Relaxed structures: Al2B2N3P

In Al2B2N3P, every P atom was replaced by As or Sb. Each began in the structure of Al2B2N3P, and the atoms and the lattice relaxed within its symmetry.

Al2B2N3P (Pmm2), unstable to distortion according to a learned potential, relaxed in rev-vdW-DF2 (Quantum ESPRESSO):
{"group": "Pmm2", "cell": {"a": 2.76, "b": 6.095, "c": 5.627}, "sites": [["Al", "1a", 0, 0, 0.5619], ["Al", "1b", 0, 0.5, 0.3816], ["B", "1c", 0.5, 0, 0.0648], ["B", "1d", 0.5, 0.5, 0.9837], ["N", "1a", 0, 0, 0.9289], ["N", "1b", 0, 0.5, 0.0747], ["N", "1c", 0.5, 0, 0.3397], ["P", "1d", 0.5, 0.5, 0.6647]]}

Al2B2N3As (Pmm2), unstable to distortion according to a learned potential, relaxed in rev-vdW-DF2 (Quantum ESPRESSO) (doubtful):
{"group": "Pmm2", "cell": {"a": 2.762, "b": 6.057, "c": 5.83}, "sites": [["Al", "1a", 0, 0, 0.5479], ["Al", "1b", 0, 0.5, 0.3773], ["As", "1d", 0.5, 0.5, 0.6731], ["B", "1c", 0.5, 0, 0.0597], ["B", "1d", 0.5, 0.5, 0.9997], ["N", "1a", 0, 0, 0.932], ["N", "1b", 0, 0.5, 0.0798], ["N", "1c", 0.5, 0, 0.3305]]}
